Relaxed structures: LiZn

Shear strain was applied to LiZn between [001] and [110]. The strain is the decrease of the right angle between them, in hundredths of a radian. Only the atoms relaxed in the strained cells.

LiZn (Fd-3m), relaxed in optB88-vdW (SIESTA):
{"group": "Fd-3m", "origin": 2, "cell": {"a": 6.103}, "sites": [["Li", "8a", 0.125, 0.125, 0.125], ["Zn", "8b", 0.125, 0.125, 0.625]]}

LiZn (Fd-3m), +1.8% shear strain between [001] and [110], relaxed in PBEsol (our DFT code):
{"group": "C2/m", "cell": {"a": 7.358, "b": 4.284, "c": 4.284, "beta": 124.58}, "sites": [["Li", "4i", 0.125, 0, 0.3755], ["Zn", "4i", 0.1251, 0.5, 0.8751]]}

LiZn (Fd-3m), +1.8% shear strain between [001] and [110], relaxed in PBE (VASP):
{"group": "C2/m", "cell": {"a": 7.489, "b": 4.361, "c": 4.361, "beta": 124.58}, "sites": [["Li", "4i", 0.1249, 0, 0.3753], ["Zn", "4i", 0.1251, 0.5, 0.8751]]}

LiZn (Fd-3m), +1.8% shear strain between [001] and [110], relaxed in r2SCAN (our DFT code):
{"group": "C2/m", "cell": {"a": 7.405, "b": 4.312, "c": 4.312, "beta": 124.58}, "sites": [["Li", "4i", 0.125, 0, 0.3755], ["Zn", "4i", 0.1251, 0.5, 0.875]]}

LiZn (Fd-3m), +3.6% shear strain between [001] and [110], relaxed in PBEsol (our DFT code):
{"group": "C2/m", "cell": {"a": 7.295, "b": 4.284, "c": 4.285, "beta": 123.88}, "sites": [["Li", "4i", 0.1248, 0, 0.3758], ["Zn", "4i", 0.1253, 0.5, 0.8753]]}

LiZn (Fd-3m), +3.6% shear strain between [001] and [110], relaxed in PBE (VASP):
{"group": "C2/m", "cell": {"a": 7.425, "b": 4.361, "c": 4.361, "beta": 123.88}, "sites": [["Li", "4i", 0.1248, 0, 0.3756], ["Zn", "4i", 0.1253, 0.5, 0.8754]]}

LiZn (Fd-3m), +3.6% shear strain between [001] and [110], relaxed in r2SCAN (our DFT code):
{"group": "C2/m", "cell": {"a": 7.342, "b": 4.312, "c": 4.313, "beta": 123.88}, "sites": [["Li", "4i", 0.1249, 0, 0.3758], ["Zn", "4i", 0.1252, 0.5, 0.8753]]}

LiZn (Fd-3m), +5.4% shear strain between [001] and [110], relaxed in PBEsol (our DFT code):
{"group": "C2/m", "cell": {"a": 7.232, "b": 4.284, "c": 4.286, "beta": 123.19}, "sites": [["Li", "4i", 0.1247, 0, 0.3762], ["Zn", "4i", 0.1255, 0.5, 0.8756]]}

LiZn (Fd-3m), +5.4% shear strain between [001] and [110], relaxed in PBE (VASP):
{"group": "C2/m", "cell": {"a": 7.361, "b": 4.361, "c": 4.362, "beta": 123.19}, "sites": [["Li", "4i", 0.1247, 0, 0.3759], ["Zn", "4i", 0.1255, 0.5, 0.8756]]}

LiZn (Fd-3m), +5.4% shear strain between [001] and [110], relaxed in r2SCAN (our DFT code):
{"group": "C2/m", "cell": {"a": 7.279, "b": 4.312, "c": 4.313, "beta": 123.19}, "sites": [["Li", "4i", 0.1248, 0, 0.3761], ["Zn", "4i", 0.1255, 0.5, 0.8758]]}

LiZn (Fd-3m), +5.4% shear strain between [001] and [110], relaxed in optB88-vdW (SIESTA):
{"group": "C2/m", "cell": {"a": 7.285, "b": 4.315, "c": 4.317, "beta": 123.19}, "sites": [["Li", "4i", 0.1247, 0, 0.3767], ["Zn", "4i", 0.1252, 0.5, 0.8739]]}
